Relaxed structures: Si6C5Ge

One point defect at a time was put into Si6C5Ge: C vacancy (site 3 of 3); C-on-Si antisite (site 1 of 3). The perfect cell has 48 atoms. Its lattice was held, and the atoms relaxed.

Si6C5Ge (P-4m2), relaxed in r2SCAN (VASP):
{"group": "P-4m2", "cell": {"a": 3.165, "c": 13.941}, "sites": [["C", "1c", 0.5, 0.5, 0.5], ["C", "2e", 0, 0, 0.3468], ["C", "2f", 0.5, 0.5, 0.1937], ["Ge", "1a", 0, 0, 0], ["Si", "2g", 0, 0.5, 0.271], ["Si", "2g", 0, 0.5, 0.5762], ["Si", "2g", 0, 0.5, 0.8796]]}

A neutral C vacancy (site 3 of 3) in Si6C5Ge (P-4m2), 48-atom cell, relaxed in r2SCAN (VASP):
{"group": "I-4m2", "cell": {"a": 6.33, "c": 27.881}, "sites": [["C", "2d", 0, 0.5, 0.75], ["C", "4e", 0, 0, 0.0966], ["C", "4e", 0, 0, 0.2518], ["C", "4e", 0, 0, 0.4024], ["C", "4f", 0, 0.5, 0.0969], ["C", "4f", 0, 0.5, 0.5973], ["C", "16j", 0.2483, 0.2499, 0.1736], ["Ge", "8g", 0.2485, 0.2485, 0.5], ["Si", "8i", 0, 0.2472, 0.8641], ["Si", "8i", 0, 0.2489, 0.2152], ["Si", "8i", 0, 0.2501, 0.5608], ["Si", "8i", 0, 0.2503, 0.06], ["Si", "8i", 0, 0.2506, 0.7115], ["Si", "8i", 0, 0.2515, 0.3639]]}

A neutral C vacancy (site 3 of 3) in Si6C5Ge (P-4m2), 48-atom cell, relaxed in PBEsol (VASP):
{"group": "I-4m2", "cell": {"a": 6.326, "c": 27.922}, "sites": [["C", "2d", 0, 0.5, 0.75], ["C", "4e", 0, 0, 0.097], ["C", "4e", 0, 0, 0.2517], ["C", "4e", 0, 0, 0.4019], ["C", "4f", 0, 0.5, 0.0973], ["C", "4f", 0, 0.5, 0.5978], ["C", "16j", 0.2485, 0.25, 0.1739], ["Ge", "8g", 0.2481, 0.2481, 0.5], ["Si", "8i", 0, 0.2475, 0.8639], ["Si", "8i", 0, 0.2489, 0.2145], ["Si", "8i", 0, 0.2501, 0.5616], ["Si", "8i", 0, 0.2503, 0.0606], ["Si", "8i", 0, 0.2509, 0.7116], ["Si", "8i", 0, 0.2516, 0.3637]]}
